Relaxed structures: Fe2B

In Fe2B, a fraction x of the Fe atoms was replaced by Co. Every composition used one cell of 6 atoms with 4 of these sites, and the atoms and the lattice relaxed.

Fe2B (I4/mcm), spin-polarized, relaxed in TM (VASP):
{"group": "I4/mcm", "cell": {"a": 5.023, "c": 4.2}, "sites": [["B", "4a", 0, 0, 0.25], ["Fe", "8h", 0.1665, 0.3335, 0.5]]}

Fe3CoB2 (Fmm2), spin-polarized, relaxed in HSEsol (our DFT code):
{"group": "Fmm2", "cell": {"a": 4.219, "b": 7.191, "c": 7.186}, "sites": [["B", "8b", 0.25, 0.25, 0.2494], ["Co", "4a", 0, 0, 0.1693], ["Fe", "4a", 0, 0, 0.835], ["Fe", "8c", 0, 0.1673, 0.4985]]}

FeCoB (Ima2), spin-polarized, relaxed in TM (VASP):
{"group": "Ima2", "cell": {"a": 4.153, "b": 5.006, "c": 5.002}, "sites": [["B", "4a", 0, 0, 0.2474], ["Co", "4b", 0.25, 0.1662, 0.9175], ["Fe", "4b", 0.25, 0.6616, 0.0851]]}

FeCoB (Ima2), spin-polarized, relaxed in HSEsol (our DFT code):
{"group": "Ima2", "cell": {"a": 4.112, "b": 5.133, "c": 5.114}, "sites": [["B", "4a", 0, 0, 0.2534], ["Co", "4b", 0.25, 0.6753, 0.0842], ["Fe", "4b", 0.25, 0.1609, 0.9124]]}

FeCoB (Ima2), spin-polarized, relaxed in HSE06 (our DFT code) (doubtful):
{"group": "Ima2", "cell": {"a": 4.146, "b": 5.215, "c": 5.179}, "sites": [["B", "4a", 0, 0, 0.2525], ["Co", "4b", 0.25, 0.6758, 0.0858], ["Fe", "4b", 0.25, 0.162, 0.9117]]}

FeCo3B2 (Fmm2), spin-polarized, relaxed in HSEsol (our DFT code):
{"group": "Fmm2", "cell": {"a": 4.071, "b": 7.299, "c": 7.049}, "sites": [["B", "8b", 0.25, 0.25, 0.2453], ["Co", "4a", 0, 0, 0.6725], ["Co", "8c", 0, 0.1636, 0.9985], ["Fe", "4a", 0, 0, 0.34]]}

Co2B (I4/mcm), spin-polarized, relaxed in TM (VASP):
{"group": "I4/mcm", "cell": {"a": 4.908, "c": 4.231}, "sites": [["B", "4a", 0, 0, 0.25], ["Co", "8h", 0.1682, 0.3318, 0.5]]}

Co2B (I4/mcm), spin-polarized, relaxed in HSEsol (our DFT code):
{"group": "I4/mcm", "cell": {"a": 4.864, "c": 4.285}, "sites": [["B", "4a", 0, 0, 0.25], ["Co", "8h", 0.1702, 0.3298, 0.5]]}
